Relaxed structures: GaAlP2

The amount of Cd in strained GaAlP2 was varied, by putting it in place of one Ga atom in cells of 32 and 16 atoms. In each cell the atoms and the lattice normal to the strained plane relaxed.

GaAlP2 (Pmn21), under +1.5% of biaxial strain in the (001) plane, relaxed in PBE (GPAW):
{"group": "Pmn2_1", "cell": {"a": 3.916, "b": 7.831, "c": 5.518}, "sites": [["Al", "2a", 0, 0.8758, 0.9997], ["Ga", "2a", 0, 0.3747, 0.0002], ["P", "2a", 0, 0.1235, 0.2521], ["P", "2a", 0, 0.6267, 0.2481]]}

GaAlP2 (Pmn21), under +1.5% of biaxial strain in the (001) plane, relaxed in PW91 (SIESTA):
{"group": "Pmn2_1", "cell": {"a": 3.916, "b": 7.831, "c": 5.537}, "sites": [["Al", "2a", 0, 0.8755, 0.9996], ["Ga", "2a", 0, 0.3753, 0.0003], ["P", "2a", 0, 0.1243, 0.251], ["P", "2a", 0, 0.6261, 0.2492]]}

Cd substituting for Ga in GaAlP2 (Pmn21), under +1.5% of biaxial strain in the (001) plane, 12.5% Cd, relaxed in PBEsol (VASP):
32
Lattice="0 7.8317 -5.412 0 -7.8295 -5.4087 -7.8313 0.0011 -5.4104" pbc="T T T"
Al -5.853 0.984 -13.51
P -3.901 0.986 -12.153
Al -3.915 -0.977 -10.818
Ga -3.944 2.951 -10.808
P -5.868 -0.998 -9.477
P -1.962 -0.969 -9.478
P -5.898 2.946 -9.464
P -5.87 6.862 -9.479
P -5.764 -4.889 -9.402
P -2.068 2.941 -9.404
Ga -5.853 -2.942 -8.106
Ga -1.954 -2.921 -8.129
Al -5.873 0.965 -8.127
Al -1.978 0.983 -8.1
Ga -5.877 4.91 -8.13
Ga -1.978 4.889 -8.107
P -3.899 -2.933 -6.754
P 0 -2.838 -6.827
P 0 1.01 -6.766
P -3.932 4.898 -6.755
P 0 4.867 -6.779
P -3.93 0.985 -6.743
Cd 0 -4.9 -5.412
Al -3.916 -0.979 -5.408
Al 0 -0.953 -5.423
Ga -3.888 2.95 -5.397
Ga 0 2.947 -5.416
Al 0 6.821 -5.427
P -1.964 -0.999 -4.067
P -1.933 2.945 -4.054
Al -1.959 0.964 -2.717
P 0 0.866 -1.425

Cd substituting for Ga in GaAlP2 (Pmn21), under +1.5% of biaxial strain in the (001) plane, 12.5% Cd, relaxed in PBE (GPAW):
32
Lattice="0 7.831 -5.562 0 -7.8301 -5.5606 -7.8313 0.0005 -5.5613" pbc="T T T"
Al -5.852 0.975 -13.883
P -3.899 0.965 -12.508
Al -3.915 -0.971 -11.119
Ga -3.932 2.936 -11.109
P -5.868 -0.983 -9.757
P -1.962 -0.948 -9.757
P -5.87 6.882 -9.758
P -5.783 -4.907 -9.653
P -5.892 2.927 -9.715
P -2.048 2.924 -9.654
Ga -1.955 -2.91 -8.358
Al -5.874 0.953 -8.354
Ga -5.877 4.92 -8.359
Ga -5.853 -2.935 -8.33
Al -1.98 0.975 -8.322
Ga -1.979 4.896 -8.33
P 0 -2.833 -7.005
P 0 0.987 -6.968
P -3.898 -2.919 -6.927
P -3.932 0.965 -6.947
P -3.933 4.912 -6.928
P 0 4.891 -6.949
Cd 0 -4.908 -5.57
Al -3.916 -0.972 -5.558
Al 0 -0.954 -5.572
Ga 0 2.936 -5.564
Al 0 6.843 -5.575
Ga -3.899 2.936 -5.548
P -1.964 -0.983 -4.196
P -1.939 2.927 -4.154
Al -1.957 0.952 -2.793
P 0 0.863 -1.479

Cd substituting for Ga in GaAlP2 (Pmn21), under +1.5% of biaxial strain in the (001) plane, 12.5% Cd, relaxed in PW91 (SIESTA):
32
Lattice="0 7.8305 -5.5836 0 -7.8307 -5.5838 -7.8313 -0.0001 -5.5837" pbc="T T T"
Al -5.852 0.974 -13.937
P -3.9 0.97 -12.552
Al -3.915 -0.976 -11.164
Ga -3.933 2.94 -11.156
P -5.866 -0.99 -9.79
P -1.962 -0.956 -9.79
P -5.892 2.931 -9.762
P -5.869 6.874 -9.79
P -5.775 -4.902 -9.694
P -2.056 2.928 -9.694
Ga -5.853 -2.939 -8.364
Ga -1.957 -2.917 -8.393
Al -5.872 0.955 -8.388
Al -1.979 0.974 -8.354
Ga -5.875 4.914 -8.393
Ga -1.978 4.891 -8.364
P -3.899 -2.923 -6.962
P 0 -2.831 -7.046
P -3.931 0.97 -6.969
P 0 0.992 -6.988
P -3.932 4.908 -6.962
P 0 4.885 -6.981
Cd 0 -4.903 -5.593
Al -3.916 -0.975 -5.58
Al 0 -0.957 -5.591
Ga -3.899 2.94 -5.572
Ga 0 2.939 -5.587
Al 0 6.839 -5.594
P -1.965 -0.989 -4.206
P -1.939 2.931 -4.178
Al -1.959 0.955 -2.804
P 0 0.864 -1.484

Cd substituting for Ga in GaAlP2 (Pmn21), under +1.5% of biaxial strain in the (001) plane, 25% Cd, relaxed in PBEsol (VASP):
16
Lattice="3.9156 0.0005 5.4772 -3.9156 0.0005 5.4772 0 -7.8306 -0.0006" pbc="T T T"
Cd 0 -4.906 0.002
P 0 -6.837 4.11
P 0 -2.934 4.095
Ga 0 -4.878 5.479
Al 0 -0.975 5.472
P -1.967 -0.982 6.824
P 1.967 -0.982 6.824
P -1.864 -4.885 6.93
P 1.864 -4.885 6.93
Al -1.949 -6.871 8.218
Al 1.949 -6.871 8.218
Ga -1.944 -2.916 8.213
Ga 1.944 -2.916 8.213
P 0 -6.957 9.529
P 0 -2.851 9.534
Al 0 -0.987 10.951

Cd substituting for Ga in GaAlP2 (Pmn21), under +1.5% of biaxial strain in the (001) plane, 25% Cd, relaxed in PBE (GPAW):
16
Lattice="3.9156 -0.0009 5.6382 -3.9156 -0.0009 5.6382 0 -7.8306 0.0014" pbc="T T T"
Al 0 -0.974 0.007
P 0 -6.861 4.217
P 0 -2.918 4.234
Ga 0 -4.892 5.636
Al 0 -0.969 5.634
P -1.966 -0.965 7.011
P 1.966 -0.965 7.011
P -1.875 -4.906 7.146
P 1.875 -4.906 7.146
Al -1.948 -6.883 8.463
Al 1.948 -6.883 8.463
Ga -1.945 -2.907 8.454
Ga 1.945 -2.907 8.454
P 0 -6.974 9.797
P 0 -2.837 9.829
Cd 0 -4.914 11.274

Cd substituting for Ga in GaAlP2 (Pmn21), under +1.5% of biaxial strain in the (001) plane, 25% Cd, relaxed in PW91 (SIESTA):
16
Lattice="3.9156 -0.0023 5.6699 -3.9156 -0.0023 5.6699 0 -7.8306 0.0033" pbc="T T T"
Al 0 -0.977 0.017
P 0 -6.856 4.25
P 0 -2.923 4.253
Ga 0 -4.887 5.668
Al 0 -0.973 5.668
P -1.966 -0.974 7.058
P 1.966 -0.974 7.058
P -1.87 -4.903 7.184
P 1.87 -4.903 7.184
Al -1.951 -6.884 8.513
Al 1.951 -6.884 8.513
Ga -1.946 -2.914 8.5
Ga 1.946 -2.914 8.5
P 0 -6.983 9.853
P 0 -2.832 9.869
Cd 0 -4.912 11.336
